Relaxed structures: CdZn3S2Se2

Biaxial strain was applied to CdZn3S2Se2 in the (100) plane. Positive strain is tensile. Indices refer to the conventional cell of the ordered crystal (Cmm2). On the cubic axes of the simpler crystal in which S and Se aren't told apart, (100) is of the type {110}. The atoms and the rest of the lattice relaxed, so that the only stress is the imposed one.

CdZn3S2Se2 (Cmm2), relaxed in PBE (GPAW):
{"group": "Cmm2", "cell": {"a": 8.042, "b": 8.084, "c": 5.702}, "sites": [["Cd", "2a", 0, 0, 0.9877], ["S", "4e", 0, 0.2619, 0.7392], ["Se", "4d", 0.2388, 0.5, 0.262], ["Zn", "2b", 0, 0.5, 0.9855], ["Zn", "4c", 0.25, 0.25, 0.5122]]}

CdZn3S2Se2 (Cmm2), +0.8% biaxial strain in the (100) plane, relaxed in PBE (GPAW):
{"group": "Cmm2", "cell": {"a": 7.993, "b": 8.149, "c": 5.747}, "sites": [["Cd", "2a", 0, 0, 0.9853], ["S", "4e", 0, 0.2622, 0.7404], ["Se", "4d", 0.2393, 0.5, 0.2632], ["Zn", "2b", 0, 0.5, 0.9855], ["Zn", "4c", 0.25, 0.25, 0.511]]}

CdZn3S2Se2 (Cmm2), +1.6% biaxial strain in the (100) plane, relaxed in PBE (GPAW):
{"group": "Cmm2", "cell": {"a": 7.947, "b": 8.214, "c": 5.793}, "sites": [["Cd", "2a", 0, 0, 0.9832], ["S", "4e", 0, 0.2624, 0.7414], ["Se", "4d", 0.2397, 0.5, 0.2642], ["Zn", "2b", 0, 0.5, 0.9855], ["Zn", "4c", 0.25, 0.25, 0.51]]}

CdZn3S2Se2 (Cmm2), +2.4% biaxial strain in the (100) plane, relaxed in PBE (GPAW):
{"group": "Cmm2", "cell": {"a": 7.903, "b": 8.278, "c": 5.838}, "sites": [["Cd", "2a", 0, 0, 0.9813], ["S", "4e", 0, 0.2626, 0.7424], ["Se", "4d", 0.2401, 0.5, 0.2651], ["Zn", "2b", 0, 0.5, 0.9855], ["Zn", "4c", 0.25, 0.25, 0.5091]]}

CdZn3S2Se2 (Cmm2), +2.4% biaxial strain in the (100) plane, other dimensions held, relaxed in PBE (GPAW):
{"group": "Cmm2", "cell": {"a": 8.042, "b": 8.278, "c": 5.838}, "sites": [["Cd", "2a", 0, 0, 0.985], ["S", "4e", 0, 0.262, 0.741], ["Se", "4d", 0.2395, 0.5, 0.2635], ["Zn", "2b", 0, 0.5, 0.9854], ["Zn", "4c", 0.25, 0.25, 0.5103]]}
